Relaxed structures: Ba2SrAg6

One point defect at a time was put into Ba2SrAg6: Ag vacancy; Ba vacancy; Sr-on-Ba antisite. The perfect cell has 27 atoms. Its lattice was held, and the atoms relaxed.

A neutral Ag vacancy in Ba2SrAg6 (P-31m), 27-atom cell, relaxed in r2SCAN:
26
Lattice="4.1862 7.2508 -4.253 4.1862 -7.2508 -4.253 -8.3725 0 -4.253" pbc="T T T"
Ag -1.381 -2.385 -10.634
Ag -1.381 2.385 -10.634
Ba -0.01 -4.832 -8.505
Ba -4.167 -2.445 -8.502
Ba 4.182 -2.383 -8.514
Sr -0.032 0 -8.479
Ba -4.167 2.445 -8.502
Ba 4.182 2.383 -8.514
Ba -0.01 4.832 -8.505
Ag -2.798 -4.887 -6.363
Ag 2.801 -4.823 -6.403
Ag -1.394 -2.419 -6.358
Ag 1.376 -2.392 -6.377
Ag -5.608 0 -6.402
Ag -2.769 0 -6.371
Ag 5.594 0 -6.373
Ag -1.394 2.419 -6.358
Ag 1.376 2.392 -6.377
Ag 2.801 4.823 -6.403
Ag -2.798 4.887 -6.363
Ag 2.766 0 -6.336
Sr -0.014 0 -4.26
Ag 1.387 -2.405 -2.152
Ag 1.387 2.405 -2.152
Ag -2.686 0 -2.144
Sr -0.015 0 -0.018

A neutral Ag vacancy in Ba2SrAg6 (P-31m), 27-atom cell, relaxed in PBEsol:
26
Lattice="4.1394 7.1696 -4.1432 4.1394 -7.1696 -4.1432 -8.2788 0 -4.1432" pbc="T T T"
Ag -1.359 -2.359 -10.362
Ag -1.359 2.359 -10.362
Ba -0.014 -4.774 -8.293
Ba -4.109 -2.432 -8.283
Ba 4.135 -2.346 -8.286
Ba 4.135 2.346 -8.286
Ba -4.109 2.432 -8.283
Ba -0.014 4.774 -8.293
Sr -0.029 0 -8.25
Ag -5.54 0 -6.272
Ag -2.755 -4.849 -6.194
Ag 2.763 -4.772 -6.245
Ag -1.383 -2.403 -6.182
Ag 1.361 -2.37 -6.2
Ag -2.739 0 -6.211
Ag 5.531 0 -6.194
Ag -1.383 2.403 -6.182
Ag 1.361 2.37 -6.2
Ag -2.755 4.849 -6.194
Ag 2.763 4.772 -6.245
Ag 2.739 0 -6.133
Sr -0.026 0 -4.149
Ag 1.373 -2.383 -2.116
Ag -2.684 0 -2.098
Ag 1.373 2.383 -2.116
Sr -0.018 0 -0.028

A neutral Ba vacancy in Ba2SrAg6 (P-31m), 27-atom cell, relaxed in r2SCAN:
{"group": "R32", "cell": {"a": 14.502, "c": 12.759}, "sites": [["Ag", "18f", 0.1097, 0.8883, 0.6562], ["Ag", "18f", 0.1102, 0.8874, 0.0028], ["Ag", "18f", 0.1104, 0.8875, 0.3404], ["Ba", "6c", 0, 0, 0.175], ["Ba", "9e", 0, 0.3377, 0.5], ["Sr", "9e", 0, 0.6619, 0.5]]}

A neutral Ba vacancy in Ba2SrAg6 (P-31m), 27-atom cell, relaxed in PBEsol:
{"group": "R32", "cell": {"a": 14.339, "c": 12.43}, "sites": [["Ag", "18f", 0.1061, 0.5536, 0.0365], ["Ag", "18f", 0.1091, 0.8892, 0.6149], ["Ag", "18f", 0.1095, 0.8879, 0.0113], ["Ba", "6c", 0, 0, 0.1933], ["Ba", "9e", 0, 0.3542, 0.5], ["Sr", "9e", 0, 0.6489, 0.5]]}

A neutral Sr-on-Ba antisite in Ba2SrAg6 (P-31m), 27-atom cell, relaxed in r2SCAN:
{"group": "R32", "cell": {"a": 14.502, "c": 12.759}, "sites": [["Ag", "18f", 0.1097, 0.8879, 0.6588], ["Ag", "18f", 0.1101, 0.5564, 0.668], ["Ag", "18f", 0.1102, 0.8875, 0.3397], ["Ba", "6c", 0, 0, 0.1699], ["Ba", "9e", 0, 0.3359, 0.5], ["Sr", "3b", 0, 0, 0.5], ["Sr", "9e", 0, 0.6647, 0.5]]}

A neutral Sr-on-Ba antisite in Ba2SrAg6 (P-31m), 27-atom cell, relaxed in PBEsol:
{"group": "R32", "cell": {"a": 14.339, "c": 12.43}, "sites": [["Ag", "18f", 0.1099, 0.8879, 0.6564], ["Ag", "18f", 0.1103, 0.8874, 0.0021], ["Ag", "18f", 0.1104, 0.8877, 0.3413], ["Ba", "6c", 0, 0, 0.1706], ["Ba", "9e", 0, 0.3374, 0.5], ["Sr", "3b", 0, 0, 0.5], ["Sr", "9e", 0, 0.6632, 0.5]]}
